Tetragonal PtPd2Cd from first principles

PtPd2Cd was modelled from PtPd2In (P4/mmm) by replacing In by Cd.

The geometry is from r2SCAN (our DFT code, 500 eV cutoff) under symmetry constraints. Values from the hybrid HSE06 (our DFT code), PBEsol (VASP) and the machine-learned potential PET-MAD-S 1.6 follow a separate relaxation.

Computing times, on virtual CPUs of a shared AMD EPYC server
Method | k-points | One run
r2SCAN (our DFT code) | 9×9×10 | 32 s on 1 CPU
r2SCAN (VASP) | 9×9×10 | not given
PBEsol (VASP) | 9×9×10 | not given
r2SCAN-L (VASP) | 9×9×10 | not given
r2SCAN+SOC (our DFT code) | 9×9×10 | 66 s on 1 CPU
HSE06 (our DFT code) | 7×7×8 | 51 s on 2 CPUs
PET-MAD-S 1.6 | n/a | under 1 s on 1 CPU
One run is the wall time to compute the 4-atom cell from scratch, at fixed geometry with those k-points, plus any analysis of its bands, orbitals and charges, which differs between methods.

The Fermi velocity is from interpolated bands, which at times puts it 10 to 20% too low. HSE06 tends to make a metal's bands too wide and its moments too large, so a GGA is often nearer to measurement. The density of states is a broadened average over interpolated bands, and can be 20% or more from the value at the Fermi level itself.

The crystal is tetragonal (P4/mmm). Its primitive cell in POSCAR format:
PtPd2Cd
1.0
4.0737 0 0
0 4.0737 0
0 0 3.837
Pd Cd Pt
2 1 1
Direct
0 0.5 0.5
0.5 0 0.5
0.5 0.5 0
0 0 0

At 0 K, r2SCAN finds no imaginary vibration at the zone centre.

Volume per atom (Å³): r2SCAN gives 15.92, HSE06 gives 15.94, PBEsol gives 15.59, PET-MAD-S 1.6 gives 15.89
Bulk modulus (GPa): HSE06 gives 163, PBEsol gives 186, PET-MAD-S 1.6 gives 156
Density of states at E_F (states/eV per atom): r2SCAN gives 0.82, HSE06 gives 0.49, PBEsol gives 0.91
Shear modulus (GPa): HSE06 gives 42, PBEsol gives 48, PET-MAD-S 1.6 gives 39
Debye temperature from elasticity (K): HSE06 gives 234, PBEsol gives 250, PET-MAD-S 1.6 gives 227
Highest phonon at Γ (cm⁻¹): r2SCAN gives 198, HSE06 gives 200, PBEsol gives 207, PET-MAD-S 1.6 gives 199
Mean Fermi velocity (10⁵ m/s): r2SCAN gives 3.9, HSE06 gives 6.0, PBEsol gives 3.7

It has no band gap in r2SCAN, and the states at the Fermi level are mainly Pd d and Pt d. It has none in HSE06 either.